Relaxed structures: WO3

The crystal structure of WO3 was changed from Pbca to Pm-3m, P6/mmm or P4/nmm. The composition was held, and the atoms and the lattice relaxed within each structure's symmetry.

WO3 (Pbca), relaxed in r2SCAN (VASP) (doubtful):
{"group": "Pbca", "cell": {"a": 7.442, "b": 7.698, "c": 7.657}, "sites": [["O", "8c", 0.0018, 0.2113, 0.5006], ["O", "8c", 0.2108, 0.5054, 0.4904], ["O", "8c", 0.2492, 0.2473, 0.7415], ["W", "8c", 0.2451, 0.7211, 0.975]]}

WO3 (Pbca), relaxed in LDA (SIESTA):
{"group": "Pbca", "cell": {"a": 7.335, "b": 7.491, "c": 7.591}, "sites": [["O", "8c", 0.0033, 0.6959, 0.0005], ["O", "8c", 0.1955, 0.0073, 0.9916], ["O", "8c", 0.2495, 0.7482, 0.2404], ["W", "8c", 0.2452, 0.2245, 0.4772]]}

WO3 (P6/mmm), relaxed in LDA (SIESTA):
{"group": "P6/mmm", "cell": {"a": 7.359, "c": 3.785}, "sites": [["O", "3g", 0, 0.5, 0.5], ["O", "6l", 0.2145, 0.429, 0], ["W", "3f", 0, 0.5, 0]]}
